Relaxed structures: Sc3TiN2

In Sc3TiN2 at 6 GPa, every N atom was replaced by C, O or P. Each began in the structure of Sc3TiN2, and the atoms and the lattice relaxed at 6 GPa within its symmetry.

Sc3TiN2 (P63/mmc), at 6 GPa, relaxed in vdW-DF2 (VASP):
{"group": "P6_3/mmc", "cell": {"a": 3.156, "c": 20.459}, "sites": [["N", "4f", "1/3", "2/3", 0.5656], ["Sc", "2a", 0, 0, 0], ["Sc", "4f", "1/3", "2/3", 0.1268], ["Ti", "2b", 0, 0, 0.25]]}

Sc3TiC2 (P63/mmc), at 6 GPa, spin-polarized, relaxed in r2SCAN (VASP):
{"group": "P6_3/mmc", "cell": {"a": 3.265, "c": 20.856}, "sites": [["C", "4f", "1/3", "2/3", 0.5685], ["Sc", "2a", 0, 0, 0], ["Sc", "4f", "1/3", "2/3", 0.1202], ["Ti", "2b", 0, 0, 0.25]]}

Sc3TiC2 (P63/mmc), at 6 GPa, spin-polarized, relaxed in PBEsol (VASP):
{"group": "P6_3/mmc", "cell": {"a": 3.176, "c": 20.677}, "sites": [["C", "4f", "1/3", "2/3", 0.5679], ["Sc", "2a", 0, 0, 0], ["Sc", "4f", "1/3", "2/3", 0.1246], ["Ti", "2b", 0, 0, 0.25]]}

Sc3TiC2 (P63/mmc), at 6 GPa, spin-polarized, relaxed in vdW-DF2 (VASP) (doubtful):
{"group": "P6_3/mmc", "cell": {"a": 3.269, "c": 20.712}, "sites": [["C", "4f", "1/3", "2/3", 0.5693], ["Sc", "2a", 0, 0, 0], ["Sc", "4f", "1/3", "2/3", 0.1251], ["Ti", "2b", 0, 0, 0.25]]}

Sc3TiO2 (P63/mmc), at 6 GPa, relaxed in r2SCAN (VASP):
{"group": "P6_3/mmc", "cell": {"a": 3.104, "c": 19.913}, "sites": [["O", "4f", "1/3", "2/3", 0.5607], ["Sc", "2a", 0, 0, 0], ["Sc", "4f", "1/3", "2/3", 0.1328], ["Ti", "2b", 0, 0, 0.25]]}

Sc3TiO2 (P63/mmc), at 6 GPa, relaxed in PBEsol (VASP):
{"group": "P6_3/mmc", "cell": {"a": 3.069, "c": 19.712}, "sites": [["O", "4f", "1/3", "2/3", 0.5621], ["Sc", "2a", 0, 0, 0], ["Sc", "4f", "1/3", "2/3", 0.1322], ["Ti", "2b", 0, 0, 0.25]]}

Sc3TiO2 (P63/mmc), at 6 GPa, relaxed in vdW-DF2 (VASP):
{"group": "P6_3/mmc", "cell": {"a": 3.14, "c": 20.239}, "sites": [["O", "4f", "1/3", "2/3", 0.561], ["Sc", "2a", 0, 0, 0], ["Sc", "4f", "1/3", "2/3", 0.1345], ["Ti", "2b", 0, 0, 0.25]]}

Sc3TiP2 (P63/mmc), at 6 GPa, relaxed in r2SCAN (VASP):
{"group": "P6_3/mmc", "cell": {"a": 3.491, "c": 21.687}, "sites": [["P", "4f", "1/3", "2/3", 0.573], ["Sc", "2a", 0, 0, 0], ["Sc", "4f", "1/3", "2/3", 0.144], ["Ti", "2b", 0, 0, 0.25]]}

Sc3TiP2 (P63/mmc), at 6 GPa, relaxed in PBEsol (VASP):
{"group": "P6_3/mmc", "cell": {"a": 3.447, "c": 21.29}, "sites": [["P", "4f", "1/3", "2/3", 0.5738], ["Sc", "2a", 0, 0, 0], ["Sc", "4f", "1/3", "2/3", 0.1454], ["Ti", "2b", 0, 0, 0.25]]}

Sc3TiP2 (P63/mmc), at 6 GPa, relaxed in vdW-DF2 (VASP):
{"group": "P6_3/mmc", "cell": {"a": 3.56, "c": 21.562}, "sites": [["P", "4f", "1/3", "2/3", 0.5745], ["Sc", "2a", 0, 0, 0], ["Sc", "4f", "1/3", "2/3", 0.1461], ["Ti", "2b", 0, 0, 0.25]]}
